Relaxed structures: Ag2Sb2SeS5

Hydrostatic pressure was applied to Ag2Sb2SeS5. The atoms and the lattice relaxed at each pressure.

Ag2Sb2SeS5 (Cm), at 1.5 GPa, relaxed in r2SCAN (VASP):
{"group": "Cm", "cell": {"a": 14.244, "b": 3.784, "c": 9.482, "beta": 110.38}, "sites": [["Ag", "2a", 0.1396, 0, 0.4004], ["Ag", "2a", 0.371, 0.5, 0.6121], ["S", "2a", 0.1307, 0, 0.9595], ["S", "2a", 0.2362, 0.5, 0.3235], ["S", "2a", 0.2682, 0, 0.6797], ["S", "2a", 0.3629, 0.5, 0.0346], ["S", "2a", 0.4887, 0, 0.607], ["Sb", "2a", 0.1966, 0.5, 0.817], ["Sb", "2a", 0.2972, 0, 0.1754], ["Se", "2a", 0.0089, 0.5, 0.3909]]}

Ag2Sb2SeS5 (Cm), at 1.5 GPa, relaxed in PBEsol (VASP):
{"group": "Cm", "cell": {"a": 14.074, "b": 3.757, "c": 9.361, "beta": 110.72}, "sites": [["Ag", "2a", 0.1401, 0, 0.4024], ["Ag", "2a", 0.3711, 0.5, 0.6106], ["S", "2a", 0.1274, 0, 0.9553], ["S", "2a", 0.2345, 0.5, 0.3262], ["S", "2a", 0.2709, 0, 0.6788], ["S", "2a", 0.3654, 0.5, 0.0372], ["S", "2a", 0.4872, 0, 0.6085], ["Sb", "2a", 0.1952, 0.5, 0.815], ["Sb", "2a", 0.2977, 0, 0.1761], ["Se", "2a", 0.0105, 0.5, 0.3899]]}

Ag2Sb2SeS5 (Cm), at 3 GPa, relaxed in r2SCAN (VASP):
{"group": "Cm", "cell": {"a": 13.981, "b": 3.768, "c": 9.41, "beta": 110.82}, "sites": [["Ag", "2a", 0.1401, 0, 0.3971], ["Ag", "2a", 0.3717, 0.5, 0.6176], ["S", "2a", 0.1257, 0, 0.9572], ["S", "2a", 0.2378, 0.5, 0.3225], ["S", "2a", 0.2672, 0, 0.6815], ["S", "2a", 0.3669, 0.5, 0.0361], ["S", "2a", 0.4888, 0, 0.6073], ["Sb", "2a", 0.1942, 0.5, 0.8172], ["Sb", "2a", 0.2985, 0, 0.1741], ["Se", "2a", 0.009, 0.5, 0.3896]]}

Ag2Sb2SeS5 (Cm), at 3 GPa, relaxed in PBEsol (VASP):
{"group": "Cm", "cell": {"a": 13.843, "b": 3.745, "c": 9.255, "beta": 110.79}, "sites": [["Ag", "2a", 0.1405, 0, 0.3992], ["Ag", "2a", 0.3718, 0.5, 0.616], ["S", "2a", 0.1229, 0, 0.9554], ["S", "2a", 0.2366, 0.5, 0.3257], ["S", "2a", 0.2695, 0, 0.6803], ["S", "2a", 0.369, 0.5, 0.0364], ["S", "2a", 0.4871, 0, 0.609], ["Sb", "2a", 0.1927, 0.5, 0.8157], ["Sb", "2a", 0.2992, 0, 0.1744], ["Se", "2a", 0.0106, 0.5, 0.388]]}

Ag2Sb2SeS5 (Cm), at 6 GPa, relaxed in r2SCAN (VASP):
{"group": "Cm", "cell": {"a": 14.026, "b": 3.881, "c": 8.004, "beta": 103.45}, "sites": [["Ag", "2a", 0.1237, 0, 0.3449], ["Ag", "2a", 0.3682, 0.5, 0.651], ["S", "2a", 0.0097, 0.5, 0.3672], ["S", "2a", 0.1349, 0, 0.0277], ["S", "2a", 0.2272, 0, 0.6502], ["S", "2a", 0.2704, 0.5, 0.3468], ["S", "2a", 0.3699, 0.5, 0.9744], ["Sb", "2a", 0.1787, 0.5, 0.8289], ["Sb", "2a", 0.3271, 0, 0.1782], ["Se", "2a", 0.4901, 0, 0.6307]]}

Ag2Sb2SeS5 (Cm), at 6 GPa, relaxed in PBEsol (VASP):
{"group": "Cm", "cell": {"a": 13.773, "b": 3.861, "c": 7.906, "beta": 103.36}, "sites": [["Ag", "2a", 0.125, 0, 0.3456], ["Ag", "2a", 0.366, 0.5, 0.6499], ["S", "2a", 0.0131, 0.5, 0.3669], ["S", "2a", 0.1304, 0, 0.03], ["S", "2a", 0.2289, 0, 0.6492], ["S", "2a", 0.2678, 0.5, 0.3462], ["S", "2a", 0.3753, 0.5, 0.9733], ["Sb", "2a", 0.1777, 0.5, 0.8324], ["Sb", "2a", 0.3286, 0, 0.1754], ["Se", "2a", 0.4871, 0, 0.6311]]}
